Relaxed structures: MnZnGe

In MnZnGe, every Ge atom was replaced by Si, Ga or Sn. Each began in the structure of MnZnGe, and the atoms and the lattice relaxed within its symmetry.

MnZnGe (P4/nmm), spin-polarized, not the ground state, relaxed in r2SCAN:
{"group": "P4/nmm", "origin": 2, "cell": {"a": 3.981, "c": 5.958}, "sites": [["Ge", "2c", 0.25, 0.25, 0.2744], ["Mn", "2a", 0.25, 0.75, 0], ["Zn", "2c", 0.25, 0.25, 0.6907]]}

MnZnGe (P4/nmm), spin-polarized, not the ground state, relaxed in HSE06:
{"group": "P4/nmm", "origin": 2, "cell": {"a": 4.082, "c": 6.139}, "sites": [["Ge", "2c", 0.25, 0.25, 0.2796], ["Mn", "2a", 0.25, 0.75, 0], ["Zn", "2c", 0.25, 0.25, 0.6841]]}

MnZnGe (P4/nmm), spin-polarized, not the ground state, relaxed in HISS:
{"group": "P4/nmm", "origin": 2, "cell": {"a": 4.096, "c": 6.157}, "sites": [["Ge", "2c", 0.25, 0.25, 0.2808], ["Mn", "2a", 0.25, 0.75, 0], ["Zn", "2c", 0.25, 0.25, 0.6805]]}

MnZnSi (P4/nmm), spin-polarized, not the ground state, relaxed in HISS (doubtful):
{"group": "P4/nmm", "origin": 2, "cell": {"a": 4.015, "c": 6.035}, "sites": [["Mn", "2a", 0.25, 0.75, 0], ["Si", "2c", 0.25, 0.25, 0.2744], ["Zn", "2c", 0.25, 0.25, 0.6741]]}

MnZnGa (P4/nmm), spin-polarized, relaxed in r2SCAN:
{"group": "P4/nmm", "origin": 2, "cell": {"a": 3.839, "c": 6.189}, "sites": [["Ga", "2c", 0.25, 0.25, 0.2882], ["Mn", "2a", 0.25, 0.75, 0], ["Zn", "2c", 0.25, 0.25, 0.6947]]}

MnZnGa (P4/nmm), spin-polarized, relaxed in PBEsol:
{"group": "P4/nmm", "origin": 2, "cell": {"a": 3.744, "c": 6.088}, "sites": [["Ga", "2c", 0.25, 0.25, 0.2842], ["Mn", "2a", 0.25, 0.75, 0], ["Zn", "2c", 0.25, 0.25, 0.7013]]}

MnZnGa (P4/nmm), spin-polarized, relaxed in HSE06 (doubtful):
{"group": "P4/nmm", "origin": 2, "cell": {"a": 3.963, "c": 6.458}, "sites": [["Ga", "2c", 0.25, 0.25, 0.2988], ["Mn", "2a", 0.25, 0.75, 0], ["Zn", "2c", 0.25, 0.25, 0.6887]]}

MnZnGa (P4/nmm), spin-polarized, relaxed in HISS (doubtful):
{"group": "P4/nmm", "origin": 2, "cell": {"a": 3.967, "c": 6.463}, "sites": [["Ga", "2c", 0.25, 0.25, 0.3003], ["Mn", "2a", 0.25, 0.75, 0], ["Zn", "2c", 0.25, 0.25, 0.6865]]}

MnZnSn (P4/nmm), spin-polarized, not the ground state, relaxed in PBEsol:
{"group": "P4/nmm", "origin": 2, "cell": {"a": 3.944, "c": 6.315}, "sites": [["Mn", "2a", 0.25, 0.75, 0], ["Sn", "2c", 0.25, 0.25, 0.3], ["Zn", "2c", 0.25, 0.25, 0.7332]]}

MnZnSn (P4/nmm), spin-polarized, not the ground state, relaxed in HSE06:
{"group": "P4/nmm", "origin": 2, "cell": {"a": 4.263, "c": 6.469}, "sites": [["Mn", "2a", 0.25, 0.75, 0], ["Sn", "2c", 0.25, 0.25, 0.3017], ["Zn", "2c", 0.25, 0.25, 0.7186]]}

MnZnSn (P4/nmm), spin-polarized, not the ground state, relaxed in HISS:
{"group": "P4/nmm", "origin": 2, "cell": {"a": 4.274, "c": 6.472}, "sites": [["Mn", "2a", 0.25, 0.75, 0], ["Sn", "2c", 0.25, 0.25, 0.3013], ["Zn", "2c", 0.25, 0.25, 0.7142]]}

MnZnSn (P4/nmm), held on the lattice of MnZnGe, spin-polarized, relaxed in r2SCAN:
{"group": "P4/nmm", "origin": 2, "cell": {"a": 3.981, "c": 5.954}, "sites": [["Mn", "2a", 0.25, 0.75, 0], ["Sn", "2c", 0.25, 0.25, 0.3058], ["Zn", "2c", 0.25, 0.25, 0.7321]]}

MnZnSn (P4/nmm), held on the lattice of MnZnGe, spin-polarized, relaxed in PBEsol:
{"group": "P4/nmm", "origin": 2, "cell": {"a": 3.763, "c": 5.964}, "sites": [["Mn", "2a", 0.25, 0.75, 0], ["Sn", "2c", 0.25, 0.25, 0.3058], ["Zn", "2c", 0.25, 0.25, 0.7302]]}

MnZnSn (P4/nmm), held on the lattice of MnZnGe, spin-polarized, relaxed in HSE06:
{"group": "P4/nmm", "origin": 2, "cell": {"a": 4.084, "c": 6.139}, "sites": [["Mn", "2a", 0.25, 0.75, 0], ["Sn", "2c", 0.25, 0.25, 0.308], ["Zn", "2c", 0.25, 0.25, 0.725]]}

MnZnSn (P4/nmm), held on the lattice of MnZnGe, spin-polarized, relaxed in HISS:
{"group": "P4/nmm", "origin": 2, "cell": {"a": 4.099, "c": 6.159}, "sites": [["Mn", "2a", 0.25, 0.75, 0], ["Sn", "2c", 0.25, 0.25, 0.3074], ["Zn", "2c", 0.25, 0.25, 0.7213]]}
